Relaxed structures: MoO3

Sheets with different numbers of (001) layers were taken from layered MoO3, stacked as in the bulk. Each sheet stands free in vacuum, and its atoms and in-plane lattice relaxed.

MoO3 (P21/m), relaxed in optB88-vdW (SIESTA):
{"group": "P2_1/m", "cell": {"a": 3.922, "b": 3.718, "c": 7.181, "beta": 103.42}, "sites": [["Mo", "2e", 0.3382, 0.75, 0.291], ["O", "2e", 0.097, 0.25, 0.6759], ["O", "2e", 0.2738, 0.75, 0.048], ["O", "2e", 0.4451, 0.25, 0.3684]]}

A sheet of MoO3 (P21/m), 1 layer, relaxed in optB88-vdW (SIESTA):
8
Lattice="3.8906 0 0 0 3.7007 0 0 0 19.2705" pbc="T T F"
O 0.983 2.776 6.45
Mo 0.849 2.776 8.146
O 2.971 2.776 8.395
O 1.121 0.925 8.701
O 1.094 2.776 10.57
O 3.135 0.925 10.876
Mo 1.366 0.925 11.125
O 1.231 0.925 12.821

A sheet of MoO3 (P21/m), 2 layers, relaxed in optB88-vdW (SIESTA):
16
Lattice="3.9059 0 0 0 3.7079 0 0 0 26.3364" pbc="T T F"
O 0.968 2.781 6.467
Mo 0.824 2.781 8.163
O 2.963 2.781 8.403
O 1.105 0.927 8.714
O 1.088 2.781 10.57
O 3.134 0.927 10.876
Mo 1.37 0.927 11.117
O 1.231 0.927 12.815
O 3.216 2.781 13.521
Mo 3.076 2.781 15.219
O 1.312 2.781 15.46
O 3.359 0.927 15.766
O 3.342 2.781 17.623
O 1.484 0.927 17.933
Mo 3.622 0.927 18.174
O 3.479 0.927 19.87
